Relaxed structures: RuCo2IrRh2Al6

The Co and Ru atoms of RuCo2IrRh2Al6 were arranged in different patterns on the sites that they share. All patterns used one cell of 24 atoms with 6 of these sites, and the atoms and the lattice relaxed.

RuCo2IrRh2Al6 (Pmm2), Pmm2 order with 33% unlike pairs, relaxed in r2SCAN:
{"group": "Pmm2", "cell": {"a": 2.943, "b": 5.849, "c": 8.808}, "sites": [["Al", "2g", 0, 0.2509, 0.8245], ["Al", "2g", 0, 0.2557, 0.1723], ["Al", "2g", 0, 0.2597, 0.5035], ["Co", "1d", 0.5, 0.5, 0.3364], ["Co", "1d", 0.5, 0.5, 0.6647], ["Ir", "1c", 0.5, 0, 0.0018], ["Rh", "1c", 0.5, 0, 0.3343], ["Rh", "1d", 0.5, 0.5, 0.9991], ["Ru", "1c", 0.5, 0, 0.663]]}

RuCo2IrRh2Al6 (Pmm2), Pmm2 order with 33% unlike pairs, relaxed in PBEsol:
{"group": "Pmm2", "cell": {"a": 2.939, "b": 5.84, "c": 8.796}, "sites": [["Al", "2h", 0.5, 0.2514, 0.8244], ["Al", "2h", 0.5, 0.2561, 0.1726], ["Al", "2h", 0.5, 0.2605, 0.5033], ["Co", "1b", 0, 0.5, 0.3362], ["Co", "1b", 0, 0.5, 0.6649], ["Ir", "1a", 0, 0, 0.0018], ["Rh", "1a", 0, 0, 0.3346], ["Rh", "1b", 0, 0.5, 0.999], ["Ru", "1a", 0, 0, 0.6628]]}

RuCo2IrRh2Al6 (Fmm2), relaxed in PBEsol:
{"group": "Fmm2", "cell": {"a": 5.86, "b": 11.723, "c": 17.566}, "sites": [["Al", "16e", 0.2473, 0.1263, 0.8383], ["Al", "16e", 0.2476, 0.1216, 0.6643], ["Al", "16e", 0.2491, 0.1235, 0.9975], ["Co", "4a", 0, 0, 0.5822], ["Co", "4a", 0, 0, 0.9164], ["Co", "8c", 0, 0.2497, 0.9178], ["Ir", "8c", 0, 0.2499, 0.7509], ["Rh", "4a", 0, 0, 0.2511], ["Rh", "4a", 0, 0, 0.7518], ["Rh", "8c", 0, 0.2487, 0.5811], ["Ru", "4a", 0, 0, 0.0812], ["Ru", "4a", 0, 0, 0.4172]]}

RuCo2IrRh2Al6 (Pmm2), Pmm2 order with 50% unlike pairs, relaxed in r2SCAN:
{"group": "Pmm2", "cell": {"a": 2.948, "b": 5.862, "c": 8.779}, "sites": [["Al", "2h", 0.5, 0.246, 0.8244], ["Al", "2h", 0.5, 0.2534, 0.5029], ["Al", "2h", 0.5, 0.2582, 0.1724], ["Co", "1a", 0, 0, 0.6635], ["Co", "1b", 0, 0.5, 0.3342], ["Ir", "1a", 0, 0, 0.9996], ["Rh", "1a", 0, 0, 0.3369], ["Rh", "1b", 0, 0.5, 0.0022], ["Ru", "1b", 0, 0.5, 0.6642]]}

RuCo2IrRh2Al6 (Pmm2), Pmm2 order with 50% unlike pairs, relaxed in PBEsol:
{"group": "Pmm2", "cell": {"a": 2.944, "b": 5.851, "c": 8.769}, "sites": [["Al", "2h", 0.5, 0.2454, 0.8243], ["Al", "2h", 0.5, 0.2532, 0.5028], ["Al", "2h", 0.5, 0.2591, 0.1727], ["Co", "1a", 0, 0, 0.6633], ["Co", "1b", 0, 0.5, 0.3344], ["Ir", "1a", 0, 0, 0.0002], ["Rh", "1a", 0, 0, 0.3367], ["Rh", "1b", 0, 0.5, 0.0015], ["Ru", "1b", 0, 0.5, 0.6643]]}

RuCo2IrRh2Al6 (Pmm2), Pmm2 order with 17% unlike pairs, spin-polarized, relaxed in r2SCAN:
{"group": "Pmm2", "cell": {"a": 2.951, "b": 5.883, "c": 8.749}, "sites": [["Al", "2h", 0.5, 0.2499, 0.8213], ["Al", "2h", 0.5, 0.2547, 0.1704], ["Al", "2h", 0.5, 0.2549, 0.5082], ["Co", "1a", 0, 0, 0.665], ["Co", "1b", 0, 0.5, 0.6683], ["Ir", "1a", 0, 0, 0.9958], ["Rh", "1a", 0, 0, 0.3394], ["Rh", "1b", 0, 0.5, 0.9927], ["Ru", "1b", 0, 0.5, 0.3388]]}

RuCo2IrRh2Al6 (Pmm2), Pmm2 order with 17% unlike pairs, spin-polarized, relaxed in PBEsol:
{"group": "Pmm2", "cell": {"a": 2.941, "b": 5.866, "c": 8.748}, "sites": [["Al", "2h", 0.5, 0.2501, 0.8219], ["Al", "2h", 0.5, 0.2543, 0.5073], ["Al", "2h", 0.5, 0.2549, 0.1707], ["Co", "1a", 0, 0, 0.6652], ["Co", "1b", 0, 0.5, 0.6682], ["Ir", "1a", 0, 0, 0.996], ["Rh", "1a", 0, 0, 0.3392], ["Rh", "1b", 0, 0.5, 0.9928], ["Ru", "1b", 0, 0.5, 0.3389]]}
